Relaxed structures: CuO

In a sheet of CuO, a fraction x of the O atoms was replaced by S. Every composition used one cell of 8 atoms with 4 of these sites, and the atoms and the in-plane lattice relaxed.

A sheet of Cu4SO3, unstable to distortion according to a learned potential, relaxed in PBEsol (VASP):
8
Lattice="-3.9727 3.9727 0 -3.9727 -3.9727 0 0 0 13.5272" pbc="T T F"
Cu -5.959 -0.112 6.437
Cu -1.986 0.112 6.437
S -1.986 -1.986 6.764
O -3.973 0 6.764
O 0 0 6.764
O -1.986 1.986 6.764
Cu -4.085 -1.986 7.09
Cu -3.861 1.986 7.09

A sheet of Cu2SO, relaxed in PBEsol (VASP):
8
Lattice="-4.1484 4.1484 0 -4.1484 -4.1484 0 0 0 13.5557" pbc="T T F"
Cu -6.223 0 6.345
Cu -2.074 0 6.345
S -2.074 -2.074 6.778
O -4.148 0 6.778
O 0 0 6.778
S -2.074 2.074 6.778
Cu -4.148 -2.074 7.211
Cu -4.148 2.074 7.211

A sheet of Cu4S3O, unstable to distortion according to a learned potential, relaxed in PBEsol (VASP):
8
Lattice="-4.2782 4.2782 0 -4.2782 -4.2782 0 0 0 13.5843" pbc="T T F"
Cu -6.579 0 6.354
Cu -1.978 0 6.354
S -2.139 -2.139 6.792
S -4.278 0 6.792
O 0 0 6.792
S -2.139 2.139 6.792
Cu -4.278 -2.3 7.231
Cu -4.278 2.3 7.231

A sheet of CuS, relaxed in PBEsol (VASP):
8
Lattice="-4.4259 4.4259 0 -4.4259 -4.4259 0 0 0 13.6128" pbc="T T F"
Cu -6.639 0 6.301
Cu -2.213 0 6.301
S -2.213 -2.213 6.806
S -4.426 0 6.806
S 0 0 6.806
S -2.213 2.213 6.806
Cu -4.426 -2.213 7.312
Cu -4.426 2.213 7.312
